Magnetic moments of NaFeSn3O8 (Cm)

The starting structure is that of KFeSn3O8 (Cm), with K replaced by Na.

Method
VASP relaxed the atoms and the lattice in PBE+U, with PBE PAW potentials (O, Na_pv, Fe_pv, Sn_d), a 520 eV cutoff, Gaussian smearing of 0.05 eV, U = 5.3 eV on Fe d and 4×3×3 k-points along the computed cell's own vectors. r2SCAN was run once at that geometry, with no U, from the same starting spins. The spins are collinear and spin–orbit coupling is left out, so no moment has an orbital part. An atom's moment is the part within a sphere round it, so the atoms' moments needn't add up to the cell's. In a test, such moments on V to Ni lay typically 0.2 to 0.4 μB from measured ordered moments. In a test, a search of spin orders like the one below ended with antiparallel spins for three in four known antiferromagnets, and with parallel ones for seven in eight ferromagnets.

Computing times, on virtual CPUs of a shared server
Method | k-points | Work | Runs | Total CPU time
PBE+U (VASP) | 4×3×3 | 1 cell of 26 atoms, relaxed | 10 | 8.7 h
r2SCAN (VASP) | 4×3×3 | 1 cell of 26 atoms, fixed geometry | 1 | 2 h
A total includes any relaxation, mostly from another method's geometry, and further runs for band edges, spin states, other properties or references, whose cells and meshes can differ.

The atoms moved far, or the cell changed much in shape, as it relaxed. So its bonds may not be those of the starting structure. The PBE+U formation energy is against the pure elements, each relaxed by the same method but with no U on Fe. It includes the fitted corrections of Wang et al. (2021) that the Materials Project uses: −0.687 eV for each O and −2.256 eV for each Fe. In a test on known compounds, such values lay typically 0.05 eV per atom from measured enthalpies, and over 0.18 in one case of ten. It doesn't show whether the crystal is stable against other compounds.

Structure
The crystal is monoclinic (Cm). Its 26-atom cell in fractional coordinates:
a, b, c = 6.395, 7.603, 7.746 Å; α, β, γ = 90.55°, 101.91°, 102.14°
O 0.0763 0.3685 0.9367
O 0.4286 0.6535 0.0611
O 0.0949 0.0423 0.3371
O 0.4 0.9731 0.627
O 0.269 0.7022 0.374
O 0.2297 0.3176 0.6014
O 0.0901 0.6456 0.715
O 0.4118 0.3759 0.2714
O 0.5763 0.3685 0.9367
O 0.9286 0.6535 0.0611
O 0.5949 0.0423 0.3371
O 0.9 0.9731 0.627
O 0.769 0.7022 0.374
O 0.7297 0.3176 0.6014
O 0.5901 0.6456 0.715
O 0.9118 0.3759 0.2714
Na 0.2491 0.8997 0.0966
Na 0.7491 0.8997 0.0966
Fe 0.1713 0.5052 0.18
Fe 0.6713 0.5052 0.18
Sn 0.3305 0.4987 0.8232
Sn 0.0829 0.819 0.5125
Sn 0.4157 0.1986 0.4641
Sn 0.8305 0.4987 0.8232
Sn 0.5829 0.819 0.5125
Sn 0.9157 0.1986 0.4641

Spin moments in μB, in the same order of atoms:
PBE+U: 0.08 0.00 0.00 0.01 0.06 0.00 0.00 0.00 −0.08 0.00 0.00 −0.01 −0.06 0.00 0.00 0.00 0.00 0.00 4.30 −4.30 0.00 0.00 0.00 0.00 0.00 0.00
r2SCAN: 0.10 0.00 −0.01 0.01 0.08 −0.01 0.00 0.00 −0.10 0.00 0.01 −0.01 −0.08 0.01 0.00 0.00 0.00 0.00 4.13 −4.13 0.00 0.00 0.00 0.00 0.00 0.00

Results
Net spin moment of the 26-atom cell: PBE+U gives 0.00 μB, r2SCAN gives 0.00 μB
Formation energy: PBE+U gives −1.985 eV/atom
Volume: PBE+U gives 13.84 Å³ per atom

In PBE+U the state given has antiparallel spins that cancel, and a gap at the computed k-points. Its spins started with sizes of 5 μB on Fe. The cell was doubled to hold this order. The crystal was first relaxed from a start with parallel spins, and two other patterns of signs were then tried at that geometry. The lower lay 16 meV per atom of Fe below the first state, so it was relaxed in its turn and is the one given. The first had parallel spins, with a net moment of 10.00 μB for this cell. An order that wasn't tried may lie lower. The relaxation kept the symmetry of the atoms and their starting spins. Any distortions of under 0.02 Å were then averaged out.